Relaxed structures: RhCo

Films of RhCo with (11-20) faces were cut to different thicknesses. Each has the bulk's composition, and bare surfaces. The in-plane lattice was held at the bulk's, and all atoms relaxed.

The (11-20) surface of RhCo (P-6m2), 4.0 Å film, spin-polarized, relaxed in PBE (GPAW):
6
Lattice="4.2047 0 0 0 4.6127 0 0 0 15.6568" pbc="T T F"
Rh 2.102 0.865 6.521
Co 0 2.176 6.703
Rh 2.102 3.192 7.828
Co 0 4.563 7.828
Co 0 2.176 8.954
Rh 2.102 0.865 9.135

The (11-20) surface of RhCo (P-6m2), 5.3 Å film, spin-polarized, relaxed in PBE (GPAW):
8
Lattice="4.2047 0 0 0 4.6127 0 0 0 16.9852" pbc="T T F"
Rh 2.102 0.853 6.476
Co 0 2.19 6.775
Rh 2.102 3.15 7.829
Co 0 4.571 7.79
Rh 2.102 0.843 9.156
Co 0 2.264 9.195
Co 0 4.496 10.21
Rh 2.102 3.159 10.509

The (11-20) surface of RhCo (P-6m2), 6.6 Å film, spin-polarized, relaxed in PBE (GPAW):
10
Lattice="4.2047 0 0 0 4.6127 0 0 0 18.3136" pbc="T T F"
Rh 2.102 0.832 6.511
Co 0 2.195 6.758
Rh 2.102 3.145 7.787
Co 0 4.571 7.841
Rh 2.102 0.811 9.157
Co 0 2.305 9.157
Rh 2.102 3.145 10.527
Co 0 4.571 10.472
Co 0 2.195 11.556
Rh 2.102 0.832 11.803

The (11-20) surface of RhCo (P-6m2), 8.0 Å film, spin-polarized, relaxed in PBE (GPAW):
12
Lattice="4.2047 0 0 0 4.6127 0 0 0 19.642" pbc="T T F"
Rh 2.102 0.814 6.482
Co 0 2.195 6.792
Rh 2.102 3.132 7.816
Co 0 4.582 7.823
Rh 2.102 0.798 9.113
Co 0 2.317 9.211
Co 0 0.011 10.431
Rh 2.102 3.105 10.529
Rh 2.102 0.825 11.826
Co 0 2.275 11.82
Co 0 4.501 12.85
Rh 2.102 3.12 13.16
